Computed properties of Cu4SnSiS6 (Cm)

Cu4SnSiS6 was modelled from Cu2SiS3 (Cmc21) by replacing 50% of the Si by Sn in an ordered pattern.

How was it computed?
The geometry is from r2SCAN (our DFT code, 500 eV cutoff) under symmetry constraints. Values from the hybrid HSE06 (our DFT code) and PBEsol (our DFT code) follow a separate relaxation.

Computing times, on virtual CPUs of a shared AMD EPYC server
Method | k-points | One run
r2SCAN (our DFT code) | 5×5×4 | 1.9 min on 1 CPU
PBEsol (our DFT code) | 5×5×4 | 81 s on 1 CPU
SCAN (GPAW) | 5×5×4 | not given
MS0 (VASP) | 5×5×4 | not given
B1WC (VASP) | 3×3×3 | not given
HSE06 (our DFT code) | 3×3×3 | 2.4 min on 1 CPU
One run is the wall time to compute the 12-atom cell from scratch, at fixed geometry with those k-points, plus any analysis of its bands, orbitals and charges, which differs between methods. Semilocal runs correct the energies, forces and stresses of HSE06 (our DFT code) for a coarse k-mesh, and a single run's time leaves them out.

The formation energy's elemental references include the S8 molecule. The HSE06 k-mesh is coarse, which can put its gap about 0.1 eV off.

Where are the atoms?
data_Cu4SnSiS6
_symmetry_space_group_name_H-M 'Cm'
_symmetry_Int_Tables_number 8
_cell_length_a 6.468
_cell_length_b 11.18
_cell_length_c 6.209
_cell_angle_alpha 90
_cell_angle_beta 90.44
_cell_angle_gamma 90
loop_
_atom_site_label
_atom_site_fract_x
_atom_site_fract_y
_atom_site_fract_z
Sn1 0.6717 0 0.5244
Si1 0.3203 0 0.0259
S1 0.6516 0 0.1169
S2 0.3134 0 0.6698
S3 0.3429 0.3217 0.6355
S4 0.1755 0.159 0.1333
Cu1 0.3364 0.3312 0.0009
Cu2 0.1666 0.1624 0.5003

What does the calculation predict?
Property | Method and value
Band gap (eV) | r2SCAN gives 0.55, HSE06 gives 1.54, PBEsol gives 0.29
Formation energy (eV/atom) | r2SCAN gives −0.493, HSE06 gives −0.504, PBEsol gives −0.424
Volume per atom (Å³) | r2SCAN gives 18.71, HSE06 gives 19.13, PBEsol gives 18.27
Bulk modulus (GPa) | PBEsol gives 84

In r2SCAN the valence edge is mainly Cu d and S p.

What is known of its stability?
At 0 K, r2SCAN finds no imaginary vibration at the zone centre. Its r2SCAN energy of mixing from Cu2SiS3 and Cu2SnS3 in the Cmc21 structure is +7 meV/atom.